Relaxed structures: Sn2Ge2C

Films of Sn2Ge2C with (010) faces were cut to different thicknesses. Each has the bulk's composition, and bare surfaces. Indices refer to the conventional cell of the ordered crystal (Cm). The in-plane lattice was held at the bulk's, and all atoms relaxed.

Sn2Ge2C (Cm), relaxed in PBE:
{"group": "Cm", "cell": {"a": 13.086, "b": 3.948, "c": 9.984, "beta": 118.75}, "sites": [["C", "2a", 0.0708, 0.5, 0.1222], ["C", "2a", 0.3144, 0.5, 0.9668], ["Ge", "2a", 0.0123, 0, 0.7923], ["Ge", "2a", 0.0976, 0.5, 0.3387], ["Ge", "2a", 0.4273, 0, 0.6304], ["Ge", "2a", 0.4876, 0.5, 0.0268], ["Sn", "2a", 0.2013, 0, 0.5322], ["Sn", "2a", 0.2317, 0, 0.8407], ["Sn", "2a", 0.2546, 0.5, 0.1486], ["Sn", "2a", 0.4023, 0, 0.3512]]}

The (010) surface of Sn2Ge2C (Cm), 3.9 Å film, relaxed in PBE:
20
Lattice="12.0507 -0.0004 0 -3.056 9.5044 0 0 0 14.9738" pbc="T T F"
Sn 1.207 7.935 5.408
Ge 5.408 3.1 5.906
Sn 3.579 1.094 6.395
Ge 9.605 2.015 6.577
C 10.492 0.405 7.159
Sn 6.03 8.276 7.239
C 1.708 1.484 7.295
Sn 3.295 9.002 7.335
Ge 4.802 4.919 7.428
Ge 0.305 0.167 7.545
Ge 7.164 2.162 7.464
Ge -0.389 6.914 7.509
Sn -1.202 4.25 7.639
Sn 1.533 3.524 7.735
C 6.205 6.236 7.679
C 2.939 5.158 7.815
Ge 2.051 6.767 8.397
Sn 8.076 5.846 8.578
Ge -2.145 7.852 9.068
Sn 8.76 3.182 9.566

The (010) surface of Sn2Ge2C (Cm), 5.9 Å film, relaxed in PBE:
30
Lattice="12.0507 -0.0004 0 -3.056 9.5044 0 0 0 16.9475" pbc="T T F"
Ge 10.066 1.799 5.948
Ge 5.358 3.001 6.059
Ge -1.903 6.683 6.123
Sn 6.937 8.002 6.184
Sn 0.523 7.951 6.701
Sn 3.217 1.397 6.819
Sn -0.802 4.198 6.756
C 10.921 0.435 7.049
Ge 4.578 5.256 7.018
C 5.921 6.697 7.775
Ge 0.212 0.485 8.474
Sn 8.964 1.653 8.474
C 1.792 1.784 8.474
Ge 5.753 2.695 8.474
Sn 1.47 3.961 8.474
C 3.19 5.307 8.474
Sn 8.895 5.253 8.474
Ge 2.389 7.122 8.474
Ge -1.725 7.782 8.474
Sn 4.594 8.551 8.474
C 5.921 6.697 9.173
C 10.921 0.435 9.899
Ge 4.578 5.256 9.93
Sn 3.217 1.397 10.129
Sn -0.802 4.198 10.191
Sn 0.523 7.951 10.246
Ge -1.903 6.683 10.825
Sn 6.937 8.002 10.763
Ge 5.358 3.001 10.888
Ge 10.066 1.799 11

The (010) surface of Sn2Ge2C (Cm), 7.9 Å film, relaxed in PBE:
40
Lattice="12.0507 -0.0004 0 -3.056 9.5044 0 0 0 18.9213" pbc="T T F"
Sn 7.451 7.822 5.653
Ge 5.27 2.888 5.935
Ge 9.76 1.636 6.169
Ge -1.936 6.707 6.414
Sn -0.978 4.13 6.552
Sn 3.206 1.199 6.886
Sn 0.458 7.79 6.918
C 10.535 0.155 7.145
C 6.031 6.734 7.135
Ge 4.885 5.122 7.183
Ge 6.578 1.835 7.935
Sn 5.2 8.807 7.885
C 1.565 1.63 8.298
Sn 1.46 3.971 8.284
Ge 2.752 7.27 8.292
Sn 8.746 3.424 8.52
C 3.377 5.34 8.488
Ge 11.932 0.339 8.582
Sn 7.4 6.065 8.807
Ge -2.218 7.425 8.873
Ge 5.335 2.673 10.049
Sn 2.903 1.313 10.115
Ge 4.379 5.091 10.339
C 10.93 0.588 10.433
Sn 1.193 8.177 10.402
Ge 10.306 2.517 10.63
C 6.063 6.382 10.623
Sn 5.958 8.723 10.638
Sn 0.703 4.055 11.037
Ge -0.975 6.587 10.986
Ge 0.388 0.37 11.739
C 1.533 1.982 11.787
C 2.982 4.908 11.776
Sn 8.012 3.038 12.003
Sn 7.703 5.951 12.035
Sn 3.519 8.882 12.369
Ge 5.617 1.955 12.507
Ge 2.207 6.388 12.753
Ge -2.284 7.64 12.987
Sn 2.953 3.07 13.268
